Relaxed structures: InAlO3

In InAlO3, one In atom in 8 was replaced by Sn or Pb. All runs used one cell of 40 atoms, in which the atoms and the lattice relaxed.

Sn substituting for In in InAlO3 (R32), 1 in 8, relaxed in PBEsol (VASP):
{"group": "R3", "cell": {"a": 10.418, "c": 13.635}, "sites": [["Al", "3a", 0, 0, 0.1033], ["Al", "3a", 0, 0, 0.8974], ["Al", "9b", 0.0018, 0.5023, 0.8967], ["Al", "9b", 0.1668, 0.8332, 0.4375], ["In", "3a", 0, 0, 0.3822], ["In", "9b", 0.0001, 0.4997, 0.393], ["In", "9b", 0.0025, 0.4999, 0.6085], ["O", "9b", 0.0001, 0.367, 0.0013], ["O", "9b", 0.0012, 0.6652, 0.1667], ["O", "9b", 0.0034, 0.1667, 0.1679], ["O", "9b", 0.032, 0.8285, 0.3339], ["O", "9b", 0.1349, 0.1338, 0.0007], ["O", "9b", 0.1662, 0.0009, 0.5007], ["O", "9b", 0.1673, 0.0036, 0.8338], ["O", "9b", 0.1709, 0.6961, 0.3311], ["Sn", "3a", 0, 0, 0.6013]]}
